Computed properties of Ti5MoAl2C4 (P3m1)

Ti5MoAl2C4 was built from Ti5NbAl2C4 (P3m1; itself made from Ti3AlC2 by substitution) by replacing Nb by Mo.

The DFT code relaxed the cell in r2SCAN, with the DFT code's soft PAW datasets, plane waves to 500 eV, Gaussian smearing of 0.1 eV. A copy was also relaxed with the hybrid HSE06.

Computing times, on virtual CPUs of a shared AMD EPYC server
Method | k-points | One run
r2SCAN | 13×13×2 | 61 s on 1 CPU
r2SCAN+SOC | 13×13×2 | 2 min on 2 CPUs
HSE06 | 12×12×2 | 98 s on 6 CPUs
HSE12s | 12×12×2 | 80 s on 6 CPUs
One run is the wall time to compute the 12-atom cell from scratch, at fixed geometry with those k-points, plus any analysis of its bands, orbitals and charges, which differs between methods.

The formation energy's elemental references include diamond-cubic C. The resistivity is only the part that phonons cause in a perfect, ordered crystal, by the Boltzmann equation with harmonic phonons and no thermal expansion. In tests, half of 74 compounds measured 1.1 to 2 times r2SCAN's value, or 1.2 to 2.1 times PBEsol's, in part from their defects. A quarter measured more, carbides often several times as much, and a few about a third less than was computed. The mean over directions is the inverse of the mean conductivity, and is near a polycrystal's value. HSE06 tends to make a metal's bands too wide and its moments too large, so a GGA is often nearer to measurement.

The crystal is trigonal, P3m1 (No. 156), with a = 3.057 Å, c = 18.555 Å. Its sites are C 1b (1/3, 2/3, 0.4310), 1c (2/3, 1/3, 0.9310), 1b (1/3, 2/3, 0.0691), 1c (2/3, 1/3, 0.5702); Al 1a (0, 0, 0.7520), 1a (0, 0, 0.2496); Ti 1c (2/3, 1/3, 0.3731), 1b (1/3, 2/3, 0.6292), 1c (2/3, 1/3, 0.1269), 1a (0, 0, 0.5013), 1a (0, 0, 0.9972); Mo 1b (1/3, 2/3, 0.8694).

Property | Method and value
Formation energy (eV/atom) | r2SCAN gives −0.844, HSE06 gives −0.851
Volume per atom (Å³) | r2SCAN gives 12.51, HSE06 gives 12.34
Resistivity from phonons at 300 K (mean over directions), in μΩ cm | r2SCAN gives 40.1

It has no band gap in r2SCAN, and the states at the Fermi level are mainly Ti d. It has none in HSE06 or HSE12s either.

At 0 K, r2SCAN finds no imaginary vibration in a supercell of 600 atoms.